Zn4Ag4Ge (I4/mmm)

This crystal was derived from Cu8Ge (I4/mmm) by replacing 50% of the Cu by Ag in an ordered pattern, then replacing Cu by Zn.

How was it computed?
We optimised the atoms and lattice with plane-wave r2SCAN, keeping the symmetry. For comparison we relaxed it with the hybrid HISS, PBEsol and the machine-learned potential MACE-MPA-0.

Computing times, on virtual CPUs of a shared AMD EPYC server
Method | k-points | One run
r2SCAN | 9×9×9 | 68 s on 1 CPU
PBEsol | 9×9×9 | 54 s on 1 CPU
r2SCAN (second run) | 9×9×9 | 56 s on 1 CPU
HISS | 9×9×9 | 44 s on 16 CPUs
MACE-MPA-0 | n/a | under 1 s on 1 CPU
One run is the wall time to compute the 9-atom cell from scratch, at fixed geometry with those k-points, plus any analysis of its bands, orbitals and charges, which differs between methods.

HISS tends to make a metal's bands too wide and its moments too large, so a GGA is often nearer to measurement. HISS is a doubly range-separated hybrid on PBE, with exact exchange only at middle range. The density of states is a broadened average over interpolated bands, and can be 20% or more from the value at the Fermi level itself.

Where are the atoms?
data_Zn4Ag4Ge
_symmetry_space_group_name_H-M 'I4/mmm'
_symmetry_Int_Tables_number 139
_cell_length_a 8.496
_cell_length_b 8.496
_cell_length_c 3.989
_cell_angle_alpha 90
_cell_angle_beta 90
_cell_angle_gamma 90
loop_
_atom_site_label
_atom_site_fract_x
_atom_site_fract_y
_atom_site_fract_z
Ag1 0.331 0.331 0
Zn1 0 0.3408 0
Ge1 0 0 0

What does the calculation predict?
Property | r2SCAN | HISS | PBEsol | MACE-MPA-0
Formation energy (eV/atom) | 0.069 | n/a | 0.012 | 0.017
Volume per atom (Å³) | 15.99 | 16.36 | 15.60 | 16.51
Bulk modulus (GPa) | n/a | n/a | 103 | 73
Density of states at E_F (states/eV per atom) | 0.27 | 0.23 | 0.27 | n/a
Shear modulus (GPa) | n/a | n/a | 21 | 16
Debye temperature from elasticity (K) | n/a | n/a | 208 | 181
Highest phonon at Γ (cm⁻¹) | 162 | n/a | 169 | 146

It has no band gap in r2SCAN. It has none in HISS either.

What is known of its stability?
At 0 K, r2SCAN finds no imaginary vibration at the zone centre. In r2SCAN it is unstable against its elements.